Relaxed structures: CuCr2Se4

In CuCr2Se4, every Cr atom was replaced by V, Fe or Co. Each began in the structure of CuCr2Se4, and the atoms and the lattice relaxed within its symmetry.

CuV2Se4 (Fd-3m), spin-polarized, not the ground state, unstable to distortion according to a learned potential, relaxed in LDA:
{"group": "Fd-3m", "origin": 2, "cell": {"a": 10.134}, "sites": [["Cu", "8b", 0.125, 0.125, 0.625], ["Se", "32e", 0.0053, 0.0053, 0.2447], ["V", "16c", 0, 0, 0]]}

CuCo2Se4 (Fd-3m), relaxed in LDA:
{"group": "Fd-3m", "origin": 2, "cell": {"a": 9.756}, "sites": [["Co", "16c", 0, 0, 0], ["Cu", "8b", 0.125, 0.125, 0.625], ["Se", "32e", 0.0123, 0.0123, 0.2377]]}

CuV2Se4 (Fd-3m), held on the lattice of CuCr2Se4, spin-polarized, relaxed in LDA:
{"group": "Fd-3m", "origin": 2, "cell": {"a": 10.094}, "sites": [["Cu", "8b", 0.125, 0.125, 0.625], ["Se", "32e", 0.0051, 0.0051, 0.2449], ["V", "16c", 0, 0, 0]]}
